Relaxed structures: NaSrZnBi

In NaSrZnBi, a fraction x of the Bi atoms was replaced by As. Every composition used one cell of 12 atoms with 3 of these sites, and the atoms and the lattice relaxed.

NaSrZnBi (Imm2), relaxed in r2SCAN:
{"group": "Imm2", "cell": {"a": 5.518, "b": 5.519, "c": 7.804}, "sites": [["Bi", "2b", 0, 0.5, 0.2501], ["Na", "2a", 0, 0, 0.0001], ["Sr", "2a", 0, 0, 0.5], ["Zn", "2b", 0, 0.5, 0.7498]]}

NaSrZnBi (Imm2), relaxed in PBEsol:
{"group": "Imm2", "cell": {"a": 5.448, "b": 5.448, "c": 7.705}, "sites": [["Bi", "2b", 0, 0.5, 0.2501], ["Na", "2a", 0, 0, 0.0001], ["Sr", "2a", 0, 0, 0.5], ["Zn", "2b", 0, 0.5, 0.7498]]}

NaSrZnBi (Imm2), relaxed in r2SCAN+D4:
{"group": "Imm2", "cell": {"a": 5.497, "b": 5.498, "c": 7.774}, "sites": [["Bi", "2b", 0, 0.5, 0.2501], ["Na", "2a", 0, 0, 0.0001], ["Sr", "2a", 0, 0, 0.5], ["Zn", "2b", 0, 0.5, 0.7498]]}

NaSrZnBi (Imm2), relaxed in r2SCANh+SOC:
{"group": "Imm2", "cell": {"a": 5.518, "b": 5.519, "c": 7.805}, "sites": [["Bi", "2b", 0, 0.5, 0.7499], ["Na", "2a", 0, 0, 0], ["Sr", "2a", 0, 0, 0.5], ["Zn", "2b", 0, 0.5, 0.2502]]}

Na3Sr3Zn3Bi2As (Imm2), relaxed in PBEsol:
{"group": "Imm2", "cell": {"a": 5.32, "b": 16.065, "c": 7.588}, "sites": [["As", "2a", 0, 0, 0.2377], ["Bi", "4d", 0, 0.3323, 0.2548], ["Na", "2b", 0, 0.5, 0.9947], ["Na", "4d", 0, 0.1628, 0.0064], ["Sr", "2b", 0, 0.5, 0.5311], ["Sr", "4d", 0, 0.1523, 0.4821], ["Zn", "2a", 0, 0, 0.7706], ["Zn", "4d", 0, 0.3161, 0.7396]]}

Na3Sr3Zn3Bi2As (Imm2), relaxed in r2SCAN+D4:
{"group": "Imm2", "cell": {"a": 5.364, "b": 16.215, "c": 7.65}, "sites": [["As", "2a", 0, 0, 0.2363], ["Bi", "4d", 0, 0.332, 0.2553], ["Na", "2b", 0, 0.5, 0.9964], ["Na", "4d", 0, 0.163, 0.0063], ["Sr", "2b", 0, 0.5, 0.5321], ["Sr", "4d", 0, 0.1516, 0.4812], ["Zn", "2a", 0, 0, 0.7719], ["Zn", "4d", 0, 0.3154, 0.7387]]}

Na3Sr3Zn3Bi2As (Imm2), relaxed in r2SCANh+SOC:
{"group": "Imm2", "cell": {"a": 5.394, "b": 16.272, "c": 7.675}, "sites": [["As", "2a", 0, 0, 0.2357], ["Bi", "4d", 0, 0.3319, 0.2548], ["Na", "2b", 0, 0.5, 0.9968], ["Na", "4d", 0, 0.1632, 0.006], ["Sr", "2b", 0, 0.5, 0.5319], ["Sr", "4d", 0, 0.1517, 0.4815], ["Zn", "2a", 0, 0, 0.7725], ["Zn", "4d", 0, 0.3161, 0.7393]]}

Na3Sr3Zn3BiAs2 (Imm2), relaxed in PBEsol:
{"group": "Imm2", "cell": {"a": 5.241, "b": 15.759, "c": 7.438}, "sites": [["As", "4d", 0, 0.1649, 0.7597], ["Bi", "2b", 0, 0.5, 0.7356], ["Na", "2a", 0, 0, 0.9834], ["Na", "4d", 0, 0.3327, 0.0069], ["Sr", "2a", 0, 0, 0.5277], ["Sr", "4d", 0, 0.3173, 0.4876], ["Zn", "2b", 0, 0.5, 0.2778], ["Zn", "4d", 0, 0.15, 0.2336]]}

Na3Sr3Zn3BiAs2 (Imm2), relaxed in r2SCAN+D4:
{"group": "Imm2", "cell": {"a": 5.292, "b": 15.9, "c": 7.478}, "sites": [["As", "4d", 0, 0.1644, 0.763], ["Bi", "2b", 0, 0.5, 0.7319], ["Na", "2a", 0, 0, 0.9819], ["Na", "4d", 0, 0.3342, 0.0073], ["Sr", "2a", 0, 0, 0.5286], ["Sr", "4d", 0, 0.315, 0.4876], ["Zn", "2b", 0, 0.5, 0.2833], ["Zn", "4d", 0, 0.1486, 0.2292]]}

Na3Sr3Zn3BiAs2 (Imm2), relaxed in r2SCANh+SOC:
{"group": "Imm2", "cell": {"a": 5.324, "b": 15.95, "c": 7.503}, "sites": [["As", "4d", 0, 0.1643, 0.2358], ["Bi", "2b", 0, 0.5, 0.2673], ["Na", "2a", 0, 0, 0.0177], ["Na", "4d", 0, 0.3342, 0.9931], ["Sr", "2a", 0, 0, 0.4719], ["Sr", "4d", 0, 0.3151, 0.512], ["Zn", "2b", 0, 0.5, 0.7178], ["Zn", "4d", 0, 0.1491, 0.7718]]}

NaSrZnAs (Imm2), relaxed in r2SCAN:
{"group": "Imm2", "cell": {"a": 5.22, "b": 5.22, "c": 7.379}, "sites": [["As", "2b", 0, 0.5, 0.25], ["Na", "2a", 0, 0, 0], ["Sr", "2a", 0, 0, 0.5], ["Zn", "2b", 0, 0.5, 0.7501]]}

NaSrZnAs (Imm2), relaxed in PBEsol:
{"group": "Imm2", "cell": {"a": 5.159, "b": 5.16, "c": 7.293}, "sites": [["As", "2b", 0, 0.5, 0.25], ["Na", "2a", 0, 0, 0.9999], ["Sr", "2a", 0, 0, 0.5], ["Zn", "2b", 0, 0.5, 0.7501]]}

NaSrZnAs (Imm2), relaxed in r2SCAN+D4:
{"group": "Imm2", "cell": {"a": 5.201, "b": 5.201, "c": 7.352}, "sites": [["As", "2b", 0, 0.5, 0.25], ["Na", "2a", 0, 0, 0], ["Sr", "2a", 0, 0, 0.5], ["Zn", "2b", 0, 0.5, 0.7501]]}

NaSrZnAs (Imm2), relaxed in r2SCANh+SOC:
{"group": "Imm2", "cell": {"a": 5.22, "b": 5.223, "c": 7.385}, "sites": [["As", "2b", 0, 0.5, 0.7498], ["Na", "2a", 0, 0, 0], ["Sr", "2a", 0, 0, 0.4999], ["Zn", "2b", 0, 0.5, 0.2502]]}
